Monoclinic ScAl2B3N6 from first principles

The starting structure is that of AlN (P6_3mc), with 1/2 of the Al replaced by B and 1/6 of the Al replaced by Sc in one ordered arrangement.

Structure relaxed by PBEsol in our DFT code. Relaxed separately: the machine-learned potential MACE-MPA-0+D3(BJ).

Computing times, on virtual CPUs of a shared AMD EPYC server
Method | k-points | One run
PBEsol (our DFT code) | 9×9×4 | 47 s on 1 CPU
r2SCAN (VASP) | 9×9×4 | not given
mTASK (VASP) | 9×9×4 | not given
DD-RSH-CAM (our DFT code) | 5×5×2 | 46 s on 1 CPU
HSE06 (VASP) | 5×5×2 | not given
MACE-MPA-0+D3(BJ) | n/a | under 1 s on 1 CPU
One run is the wall time to compute the 12-atom cell from scratch, at fixed geometry with those k-points, plus any analysis of its bands, orbitals and charges, which differs between methods. One run of DD-RSH-CAM (our DFT code) leaves out the run for its permittivity.

{"space_group": "Cm (No. 8)", "abc_angstrom": [11.033, 2.862, 6.646], "angles": [90, 104.87, 90], "sites": [["B", "2a", 0.4451, 0, 0.8831], ["B", "2a", 0.4021, 0, 0.2635], ["B", "2a", 0.0486, 0, 0.6085], ["N", "2a", 0.8648, 0, 0.8358], ["N", "2a", 0.253, 0, 0.1433], ["N", "2a", 0.4971, 0, 0.1208], ["N", "2a", 0.9346, 0, 0.4016], ["N", "2a", 0.1601, 0, 0.5177], ["N", "2a", 0.5512, 0, 0.7536], ["Al", "2a", 0.7249, 0, 0.9505], ["Al", "2a", 0.0936, 0, 0.2324], ["Sc", "2a", 0.7848, 0, 0.5292]]}

Sc has 4 N at 1.97 to 2.04 Å; Al has 4 N at 1.82 to 2.02 Å; B has 4 N at 1.50 to 1.72 Å.

Property | PBEsol | MACE-MPA-0+D3(BJ)
Formation energy (eV/atom) | −1.047 | −1.111
Bulk modulus (GPa) | 222 | 221
Shear modulus (GPa) | 68 | 82

At 0 K, PBEsol finds no imaginary vibration at the zone centre.